Computed properties of Mo3HfS7Te (P3m1)

This crystal was modelled from Mo3SnS7Te (P3m1; itself made from MoS2 by substitution) by replacing Sn by Hf.

How was it computed?
The DFT code relaxed the cell in r2SCAN+D3(BJ), with the DFT code's soft PAW datasets, plane waves to 500 eV, Gaussian smearing of 0.1 eV. A copy was also relaxed with the hybrid HSE06+D3(BJ) and rVV10.

Computing times, on virtual CPUs of a shared AMD EPYC server
Method | k-points | One run
r2SCAN+D3(BJ) | 11×11×1 | 50 s on 1 CPU
rVV10 | 11×11×1 | 34 s on 1 CPU
HSE06+D3(BJ) | 10×10×1 | 86 s on 4 CPUs
One run is the wall time to compute the 12-atom cell from scratch, at fixed geometry with those k-points, plus any analysis of its bands, orbitals and charges, which differs between methods.

The formation energy's elemental references include the S8 molecule. HSE06+D3(BJ): In tests on layered crystals, this functional made a layer's own lattice about 1% too small, and put the layers about 3% too close. HSE06+D3(BJ) tends to make a metal's bands too wide and its moments too large, so a GGA is often nearer to measurement. The density of states is a broadened average over interpolated bands, and can be 20% or more from the value at the Fermi level itself.

Where are the atoms?
The crystal is trigonal (P3m1). Its primitive cell in extended XYZ format, in Å:
12
Lattice="2.8589 0 -1.6506 -2.8589 0 -1.6506 0 24.9718 0" pbc="T T T"
S 0.953 7.594 -1.651
S -0.953 4.529 -1.651
S 0.953 10.82 -1.651
S -0.953 1.502 -1.651
S 0.953 20.403 -1.651
S -0.953 17.426 -1.651
S 0.953 23.429 -1.651
Mo 0.953 3.015 -1.651
Mo 0.953 15.961 -1.651
Mo -0.953 21.914 -1.651
Hf -0.953 9.197 -1.651
Te -0.953 14.041 -1.651

What does the calculation predict?
Property | r2SCAN+D3(BJ) | HSE06+D3(BJ) | rVV10
Formation energy (eV/atom) | −1.044 | −1.042 | −0.934
Volume per atom (Å³) | 19.64 | 18.31 | 20.31
Bulk modulus (GPa) | n/a | 67 | 53
Density of states within 0.4 eV of E_F (states/eV per atom) | 0.14 | 0.10 | 0.17
Shear modulus (GPa) | n/a | 40 | 27

It has no band gap in r2SCAN+D3(BJ), and the states at the Fermi level are mainly Hf d and S p. It has none in HSE06+D3(BJ) either.

What is known of its stability?
At 0 K, r2SCAN+D3(BJ) finds no imaginary vibration at the zone centre.